IrAgCu2Al4 (Cmm2)

This crystal was built from IrCoCu2Al4 (Cmm2; itself made from IrCuAl2 by substitution) by replacing Co by Ag.

Our DFT code relaxed the cell in r2SCAN, with our DFT code's soft PAW datasets, plane waves to 500 eV, Gaussian smearing of 0.1 eV. A copy was also relaxed with PBEsol (our DFT code).

Computing times, on virtual CPUs of a shared AMD EPYC server
Method | k-points | One run
r2SCAN (our DFT code) | 9×9×7 | 1.8 min on 1 CPU
PBEsol (our DFT code) | 9×9×7 | 60 s on 1 CPU
mBEEF (VASP) | 9×9×7 | not given
r2SCAN+SOC (our DFT code) | 9×9×7 | 3.8 min on 12 CPUs
HSE06 (our DFT code) | 7×7×6 | 73 s on 4 CPUs
One run is the wall time to compute the 8-atom cell from scratch, at fixed geometry with those k-points, plus any analysis of its bands, orbitals and charges, which differs between methods.

The resistivity is only the part that phonons cause in a perfect, ordered crystal, by the Boltzmann equation with harmonic phonons and no thermal expansion. In tests, half of 74 compounds measured 1.1 to 2 times r2SCAN's value, or 1.2 to 2.1 times PBEsol's, in part from their defects. A quarter measured more, carbides often several times as much, and a few about a third less than was computed. Spin-orbit coupling is left out, and can matter with Ir: in tests with Ta, W, Re, Ir and Pt, leaving it out put the resistivity 4 to 36% low. The mean over directions is the inverse of the mean conductivity, and is near a polycrystal's value.

Formation energy (eV/atom): r2SCAN gives −0.324, PBEsol gives −0.317
Volume per atom (Å³): r2SCAN gives 13.95, PBEsol gives 13.87
Resistivity from phonons at 300 K (mean over directions), in μΩ cm: r2SCAN gives 27.0, PBEsol gives 27.7
Bulk modulus (GPa): PBEsol gives 150

It has no band gap in r2SCAN. It has none in HSE06 either.

At 0 K, r2SCAN finds no imaginary vibration in a supercell of 144 atoms.

data_IrAgCu2Al4
_symmetry_space_group_name_H-M 'Cmm2'
_symmetry_Int_Tables_number 35
_cell_length_a 5.382
_cell_length_b 7.801
_cell_length_c 5.316
_cell_angle_alpha 90
_cell_angle_beta 90
_cell_angle_gamma 90
loop_
_atom_site_label
_atom_site_fract_x
_atom_site_fract_y
_atom_site_fract_z
Al1 0.25 0.25 0.5133
Al2 0 0 0.1999
Al3 0 0.5 0.7888
Ag1 0 0.5 0.2698
Cu1 0.25 0.25 0.0025
Ir1 0 0 0.7099